Au3Y3Se4S2 (R3)

Au3Y3Se4S2 was modelled from AuInS2 (P3m1; itself made from CdTe by substitution) by replacing In by Y, then replacing 66.7% of the S by Se in an ordered pattern.

How was it computed?
The geometry is from PBE (420 eV cutoff) under symmetry constraints. Single-point runs followed with the hybrid HSE06. Values from the machine-learned potential PET-OMat-S and r2SCAN follow a separate relaxation.

Computing times, on virtual CPUs of a shared Intel Xeon (Granite Rapids) server
Method | k-points | One run
PBE | 4×4×4 | 1.7 min on 1 CPU
r2SCAN | 4×4×4 | 72 s on 1 CPU
HSE06 | 2×2×2 | 4.8 min on 1 CPU
PET-OMat-S | n/a | 1 s on 1 CPU
One run is the wall time to compute the 12-atom cell from scratch, at fixed geometry with those k-points, plus any analysis of its bands, orbitals and charges, which differs between methods.

The formation energy's elemental references include the S8 molecule.

Where are the atoms?
Trigonal, R3 (No. 146, hexagonal axes), with a = 7.807 Å, c = 18.191 Å
Se 9b (0.3300, 0.3328, 0.1595), 3a (0, 0, 0.9633)
S 3a (0, 0, 0.3054), 3a (0, 0, 0.6398)
Y 9b (0.0006, 0.6599, 0.0087)
Au 3a (0, 0, 0.7808), 3a (0, 0, 0.1088), 3a (0, 0, 0.4473)

What does the calculation predict?
Property | Method and value
Band gap (eV) | PBE gives 0.00, HSE06 gives 0.70, r2SCAN gives 0.20
Formation energy (eV/atom) | PBE gives −1.071, PET-OMat-S gives −1.074, r2SCAN gives −1.212
Volume per atom (Å³) | PBE gives 26.67, PET-OMat-S gives 26.71, r2SCAN gives 26.25
Bulk modulus (GPa) | PBE gives 41, PET-OMat-S gives 38, r2SCAN gives 49
Shear modulus (GPa) | PET-OMat-S gives 13, r2SCAN gives 14
Debye temperature from elasticity (K) | PET-OMat-S gives 158, r2SCAN gives 167

It has no band gap in PBE.

What is known of its stability?
At 0 K, PBE finds no imaginary vibration at the zone centre. Its PBE energy of mixing from AuYS2 and AuYSe2 in the P3m1 structure is −34 meV/atom.